Relaxed structures: Mo4SSeTe6

In Mo4SSeTe6, one Mo atom in 8 (site 1 of 4) was replaced by Fe, In or Bi. All runs used one cell of 24 atoms, in which the atoms and the lattice relaxed.

Fe substituting for Mo (site 1 of 4) in Mo4SSeTe6 (Pm), 1 in 8, spin-polarized, relaxed in rev-vdW-DF2 (VASP):
24
Lattice="-6.9081 0 0 -3.4541 0.0139 5.9828 3.4541 13.6497 0.0375" pbc="T T T"
Fe 0 3.322 0.019
Te -3.454 8.533 0.028
Te 0 8.543 0.024
Te -5.242 1.552 0.98
Te -1.666 1.552 0.98
Te -5.202 5.135 1.001
Te -1.706 5.135 1.001
Mo -1.729 10.431 0.985
Mo 1.729 10.431 0.985
Mo -5.228 3.325 3.034
Mo -1.68 3.325 3.034
Te -5.179 8.597 3.014
Te -1.729 8.597 3.014
Se -5.188 12.047 3.002
Se -1.72 12.047 3.002
Te -6.908 1.44 4.016
Te -3.454 5.14 4.022
Te -6.908 5.216 4
Mo 0 10.445 4.042
Mo -3.454 10.451 4.039
Te -3.454 1.563 4.083
Mo -6.908 3.338 5.949
S -6.908 11.889 6.002
S -3.454 11.895 6.005

In substituting for Mo (site 1 of 4) in Mo4SSeTe6 (Pm), 1 in 8, relaxed in rev-vdW-DF2 (VASP):
24
Lattice="-6.9029 0 0 -3.4515 -0.0487 5.9625 3.4515 14.3131 -0.1226" pbc="T T T"
Te 0 9.054 -0.076
S 0 12.379 -0.057
S -3.451 12.399 -0.045
Mo -3.451 3.474 0.291
In 0 3.462 0.284
Te -4.956 1.183 0.947
Te -1.947 1.183 0.947
Mo -1.725 10.939 0.908
Mo 1.725 10.939 0.908
Te -4.976 5.745 0.98
Te -1.926 5.745 0.98
Mo -5.016 3.456 2.521
Mo -1.887 3.456 2.521
Te -5.182 9.076 2.909
Te -1.72 9.076 2.909
Se -5.17 12.548 2.935
Se -1.733 12.548 2.935
Te -3.451 1.633 3.926
Te -6.903 1.856 3.872
Te -6.903 5.031 3.896
Mo -3.451 10.914 3.937
Mo 0 10.934 3.937
Te -3.451 5.267 3.951
Te -6.903 9.023 5.874

Bi substituting for Mo (site 1 of 4) in Mo4SSeTe6 (Pm), 1 in 8, spin-polarized, relaxed in rev-vdW-DF2 (VASP):
24
Lattice="-6.9425 0 0 -3.4713 -0.0154 6.0267 3.4713 14.3409 -0.0348" pbc="T T T"
Te 0 9.059 -0.013
S -3.471 12.4 -0.013
S 0 12.395 -0.019
Mo -3.471 3.505 0.324
Mo -1.736 10.949 0.949
Mo 1.736 10.949 0.949
Te -5.144 1.459 1.116
Te -1.798 1.459 1.116
Te -5.158 5.534 1.116
Te -1.784 5.534 1.116
Mo -4.826 3.498 2.993
Mo -2.116 3.498 2.993
Te -5.223 9.117 2.985
Te -1.72 9.117 2.985
Se -5.185 12.539 2.995
Se -1.758 12.539 2.995
Te -3.471 1.136 3.698
Te -3.471 5.86 3.702
Mo -3.471 10.927 4.037
Mo 0 10.96 4.033
Te -6.943 1.898 4.052
Te -6.943 5.087 4.06
Bi -3.471 3.474 5.685
Te -6.943 9.046 5.997
